Relaxed structures: ZrAuIn2

In ZrAuIn2, every In atom was replaced by Ga or Cd. Each began in the structure of ZrAuIn2, and the atoms and the lattice relaxed within its symmetry.

ZrAuIn2 (P4/mmm), relaxed in optB88-vdW (VASP):
{"group": "P4/mmm", "cell": {"a": 4.433, "c": 4.268}, "sites": [["Au", "1c", 0.5, 0.5, 0], ["In", "2e", 0, 0.5, 0.5], ["Zr", "1a", 0, 0, 0]]}

ZrAuIn2 (P4/mmm), relaxed in OFR2 (VASP):
{"group": "P4/mmm", "cell": {"a": 4.374, "c": 4.215}, "sites": [["Au", "1c", 0.5, 0.5, 0], ["In", "2e", 0, 0.5, 0.5], ["Zr", "1a", 0, 0, 0]]}

ZrAuIn2 (P4/mmm), relaxed in SCAN (VASP):
{"group": "P4/mmm", "cell": {"a": 4.358, "c": 4.247}, "sites": [["Au", "1c", 0.5, 0.5, 0], ["In", "2e", 0, 0.5, 0.5], ["Zr", "1a", 0, 0, 0]]}

ZrAuGa2 (P4/mmm), relaxed in SCAN (VASP):
{"group": "P4/mmm", "cell": {"a": 4.152, "c": 3.971}, "sites": [["Au", "1c", 0.5, 0.5, 0], ["Ga", "2e", 0, 0.5, 0.5], ["Zr", "1a", 0, 0, 0]]}

ZrAuCd2 (P4/mmm), relaxed in PBEsol (our DFT code):
{"group": "P4/mmm", "cell": {"a": 4.162, "c": 4.534}, "sites": [["Au", "1c", 0.5, 0.5, 0], ["Cd", "2e", 0, 0.5, 0.5], ["Zr", "1a", 0, 0, 0]]}

ZrAuCd2 (P4/mmm), relaxed in optB88-vdW (VASP):
{"group": "P4/mmm", "cell": {"a": 4.219, "c": 4.62}, "sites": [["Au", "1c", 0.5, 0.5, 0], ["Cd", "2e", 0, 0.5, 0.5], ["Zr", "1a", 0, 0, 0]]}

ZrAuCd2 (P4/mmm), relaxed in OFR2 (VASP):
{"group": "P4/mmm", "cell": {"a": 4.166, "c": 4.551}, "sites": [["Au", "1c", 0.5, 0.5, 0], ["Cd", "2e", 0, 0.5, 0.5], ["Zr", "1a", 0, 0, 0]]}

ZrAuCd2 (P4/mmm), relaxed in SCAN (VASP):
{"group": "P4/mmm", "cell": {"a": 4.153, "c": 4.591}, "sites": [["Au", "1c", 0.5, 0.5, 0], ["Cd", "2e", 0, 0.5, 0.5], ["Zr", "1a", 0, 0, 0]]}

ZrAuCd2 (P4/mmm), relaxed in HSE06 (our DFT code):
{"group": "P4/mmm", "cell": {"a": 4.203, "c": 4.609}, "sites": [["Au", "1c", 0.5, 0.5, 0], ["Cd", "2e", 0, 0.5, 0.5], ["Zr", "1a", 0, 0, 0]]}

ZrAuCd2 (P4/mmm), held on the lattice of ZrAuIn2, relaxed in r2SCAN (our DFT code):
{"group": "P4/mmm", "cell": {"a": 4.405, "c": 4.24}, "sites": [["Au", "1c", 0.5, 0.5, 0], ["Cd", "2e", 0, 0.5, 0.5], ["Zr", "1a", 0, 0, 0]]}

ZrAuCd2 (P4/mmm), held on the lattice of ZrAuIn2, relaxed in PBEsol (our DFT code):
{"group": "P4/mmm", "cell": {"a": 4.366, "c": 4.207}, "sites": [["Au", "1c", 0.5, 0.5, 0], ["Cd", "2e", 0, 0.5, 0.5], ["Zr", "1a", 0, 0, 0]]}

ZrAuCd2 (P4/mmm), held on the lattice of ZrAuIn2, relaxed in OFR2 (VASP):
{"group": "P4/mmm", "cell": {"a": 4.374, "c": 4.215}, "sites": [["Au", "1c", 0.5, 0.5, 0], ["Cd", "2e", 0, 0.5, 0.5], ["Zr", "1a", 0, 0, 0]]}

ZrAuCd2 (P4/mmm), held on the lattice of ZrAuIn2, relaxed in SCAN (VASP):
{"group": "P4/mmm", "cell": {"a": 4.358, "c": 4.247}, "sites": [["Au", "1c", 0.5, 0.5, 0], ["Cd", "2e", 0, 0.5, 0.5], ["Zr", "1a", 0, 0, 0]]}

ZrAuCd2 (P4/mmm), held on the lattice of ZrAuIn2, relaxed in HSE06 (our DFT code):
{"group": "P4/mmm", "cell": {"a": 4.404, "c": 4.241}, "sites": [["Au", "1c", 0.5, 0.5, 0], ["Cd", "2e", 0, 0.5, 0.5], ["Zr", "1a", 0, 0, 0]]}
